Crystal record: Hf2Nb3AlN6 (Amm2)

Hf2Nb3AlN6 was modelled from Hf2Nb3MoN6 (Amm2; itself made from NbN by substitution) by replacing Mo by Al.

How was it computed?
The geometry is from r2SCAN (our DFT code, 500 eV cutoff) under symmetry constraints. Values from the hybrid HSE06 (our DFT code) and the machine-learned potential SevenNet-0 follow a separate relaxation.

Computing times, on virtual CPUs of a shared AMD EPYC server
Method | k-points | One run
r2SCAN (our DFT code) | 10×6×10 | 3.2 min on 1 CPU
r2SCAN (VASP) | 10×6×10 | not given
HSE06 (our DFT code) | 10×6×10 | 2.2 min on 12 CPUs
SevenNet-0 | n/a | under 1 s on 1 CPU
One run is the wall time to compute the 12-atom cell from scratch, at fixed geometry with those k-points, plus any analysis of its bands, orbitals and charges, which differs between methods.

HSE06 tends to make a metal's bands too wide and its moments too large, so a GGA is often nearer to measurement. The density of states is a broadened average over interpolated bands, and can be 20% or more from the value at the Fermi level itself.

Where are the atoms?
The crystal is orthorhombic (Amm2). Its primitive cell in extended XYZ format, in Å:
12
Lattice="0 -2.9999 0 5.4266 0 0 0 1.4999 7.9038" pbc="T T T"
N 1.425 0 0.04
N 4.001 0 0.04
N 1.423 -1.5 2.584
N 4.004 -1.5 2.584
N 1.377 0 5.28
N 4.05 0 5.28
Nb 2.713 0 3.539
Nb 0 0 7.038
Nb 2.713 -1.5 6.17
Al 2.713 -1.5 0.841
Hf 0 0 1.71
Hf 0 -1.5 4.413

What does the calculation predict?
Property | Method and value
Formation energy (eV/atom) | r2SCAN gives −1.315, HSE06 gives −1.226, SevenNet-0 gives −1.203
Volume per atom (Å³) | r2SCAN gives 10.72, HSE06 gives 10.59, SevenNet-0 gives 11.00
Density of states within 0.4 eV of E_F (states/eV per atom) | r2SCAN gives 0.30, HSE06 gives 0.24

It has no band gap in r2SCAN, and the states at the Fermi level are mainly Nb d and Hf d. It has none in HSE06 either.

What is known of its stability?
At 0 K, SevenNet-0 finds it unstable, with imaginary vibration at the zone centre (down to 59i cm⁻¹).